Relaxed structures: MgGa2O4

In MgGa2O4, one Ga atom in 8 (6-fold site) was replaced by Ti, Zn or In. All runs used one cell of 28 atoms, in which the atoms and the lattice relaxed.

Ti substituting for Ga (6-fold site) in MgGa2O4 (Imma), 1 in 8, spin-polarized, relaxed in PBEsol (VASP):
{"group": "P2/m", "cell": {"a": 5.924, "b": 5.868, "c": 8.292, "beta": 90.22}, "sites": [["Ga", "1c", 0, 0, 0.5], ["Ga", "1e", 0.5, 0.5, 0], ["Ga", "1g", 0.5, 0, 0.5], ["Ga", "2m", 0.251, 0, 0.8636], ["Ga", "2n", 0.2525, 0.5, 0.632], ["Mg", "4o", 0.2508, 0.2494, 0.2505], ["O", "2m", 0.0103, 0, 0.2628], ["O", "2m", 0.4898, 0, 0.2627], ["O", "2n", 0.0062, 0.5, 0.2392], ["O", "2n", 0.4893, 0.5, 0.2369], ["O", "4o", 0.2501, 0.2622, 0.9997], ["O", "4o", 0.2504, 0.2357, 0.4989], ["Ti", "1b", 0, 0.5, 0]]}

Zn substituting for Ga (6-fold site) in MgGa2O4 (Imma), 1 in 8, spin-polarized, relaxed in PBEsol (VASP):
{"group": "P2/m", "cell": {"a": 5.923, "b": 5.856, "c": 8.252, "beta": 90.66}, "sites": [["Ga", "1c", 0, 0, 0.5], ["Ga", "1e", 0.5, 0.5, 0], ["Ga", "1g", 0.5, 0, 0.5], ["Ga", "2m", 0.255, 0, 0.8636], ["Ga", "2n", 0.253, 0.5, 0.6335], ["Mg", "4o", 0.2475, 0.2497, 0.2481], ["O", "2m", 0.0076, 0, 0.2621], ["O", "2m", 0.4877, 0, 0.2641], ["O", "2n", 0.0083, 0.5, 0.2432], ["O", "2n", 0.4875, 0.5, 0.239], ["O", "4o", 0.2497, 0.2358, 0.499], ["O", "4o", 0.2586, 0.2595, 0.9997], ["Zn", "1b", 0, 0.5, 0]]}

In substituting for Ga (6-fold site) in MgGa2O4 (Imma), 1 in 8, relaxed in PBEsol (VASP):
{"group": "P2/m", "cell": {"a": 5.983, "b": 5.874, "c": 8.325, "beta": 90.2}, "sites": [["Ga", "1c", 0, 0, 0.5], ["Ga", "1e", 0.5, 0.5, 0], ["Ga", "1g", 0.5, 0, 0.5], ["Ga", "2m", 0.2567, 0, 0.8616], ["Ga", "2n", 0.2505, 0.5, 0.6297], ["In", "1b", 0, 0.5, 0], ["Mg", "4o", 0.2532, 0.2485, 0.2532], ["O", "2m", 0.0072, 0, 0.2612], ["O", "2m", 0.4892, 0, 0.266], ["O", "2n", 0.015, 0.5, 0.2554], ["O", "2n", 0.4935, 0.5, 0.2391], ["O", "4o", 0.2511, 0.233, 0.4997], ["O", "4o", 0.2654, 0.2538, 0.0028]]}
